Computed properties of Sr2V2O7 (C2/m)

The starting structure is a calculated one from the Alexandria database (agm002304254).

Structure relaxed by r2SCAN in our DFT code. Also run on that structure: the hybrid HSE06 (Quantum ESPRESSO). Relaxed separately: PBEsol (our DFT code) and the machine-learned potential PET-MAD-S 1.6.

Computing times, on virtual CPUs of a shared AMD EPYC server
Method | k-points | One run
r2SCAN (our DFT code) | 4×4×5 | 39 s on 1 CPU
PBEsol (our DFT code) | 4×4×5 | 22 s on 1 CPU
r2SCAN+D3(BJ) (our DFT code) | 4×4×5 | 25 s on 1 CPU
HSE06 (Quantum ESPRESSO) | 2×2×3 | not given
revM06 (VASP) | 2×2×3 | not given
HSE06+BSE (VASP) | 4×4×5 | not given
PET-MAD-S 1.6 | n/a | under 1 s on 1 CPU
One run is the wall time to compute the 11-atom cell from scratch, at fixed geometry with those k-points, plus any analysis of its bands, orbitals and charges, which differs between methods. The time of a method with +BSE in its name includes its semilocal bands and screening, but not the run whose gap it borrows.

The crystal is monoclinic, C2/m (No. 12), with a = 7.605 Å, b = 9.711 Å, c = 4.994 Å, β = 101.3°. Its sites are O 2c (0, 0, 1/2), 4i (0.628, 0, 0.290), 8j (0.241, 0.143, 0.233); V 4i (0.219, 0, 0.417); Sr 4g (0, 0.301, 0). Sr has 6 O at 2.50 to 2.54 Å; V has 4 O at 1.68 to 1.79 Å.

At 0 K, r2SCAN finds no imaginary vibration at the zone centre.

Property | Method and value
Band gap (eV) | r2SCAN gives 3.70, HSE06 gives 4.90, PBEsol gives 3.30
Formation energy (eV/atom) | r2SCAN gives −3.009, PBEsol gives −2.831
Volume per atom (Å³) | r2SCAN gives 16.44, PBEsol gives 16.23, PET-MAD-S 1.6 gives 16.44
Mean static permittivity | r2SCAN gives 8.3, PBEsol gives 8.9
Bulk modulus (GPa) | PBEsol gives 64, PET-MAD-S 1.6 gives 66
Harmonic-mean hole mass (m_e) | r2SCAN gives 2.93, PBEsol gives 2.82
Long-wavelength refractive index | r2SCAN gives 1.81, PBEsol gives 1.88

In r2SCAN the gap is indirect; the valence edge is mainly O p; the conduction edge is mainly V d. revM06 typically makes a semiconductor's gap 1.3 eV too wide. The hybrid revM06 in the program VASP disagrees on the band gap, giving 7.05 eV. Excitons were added by the Bethe-Salpeter equation (HSE06+BSE, in VASP), on PBEsol bands moved rigidly to the gap of HSE06. In tests, such excitons' binding energies lay up to 35% above those of published calculations. The ions are held still. In a polar crystal their screening weakens the real binding, at times severalfold if it is well under 1 eV. The equation's k-mesh and limited bands can put its refractive index 5% off, or 10% near the absorption edge. HSE06's gap is often 1 to 3 eV too narrow in a wide-gap crystal, and about 1 eV in a thin film, which puts the excitons too low by as much, and an index up to 15% too high. In HSE06+BSE, the lowest direct exciton's binding energy is 2.25 eV, the lowest bright exciton's energy is 3.34 eV and the mean refractive index at 589 nm is 1.94. The binding energy counts from the smallest direct gap, and that exciton is dark or weak.

A sample of this composition has been made, with a cell that fits P-1 (Sharma et al., 2018).